Relaxed structures: SrCaRu2O6

In SrCaRu2O6, every Ru atom was replaced by Sn, Hf or Ta. Each began in the structure of SrCaRu2O6, and the atoms and the lattice relaxed within its symmetry.

SrCaSn2O6 (P4/mmm), held on the lattice of SrCaRu2O6, relaxed in PBE (VASP):
{"group": "P4/mmm", "cell": {"a": 5.584, "c": 3.943}, "sites": [["Ca", "1d", 0.5, 0.5, 0.5], ["O", "2e", 0, 0.5, 0.5], ["O", "4j", 0.2533, 0.2533, 0], ["Sn", "2f", 0, 0.5, 0], ["Sr", "1b", 0, 0, 0.5]]}
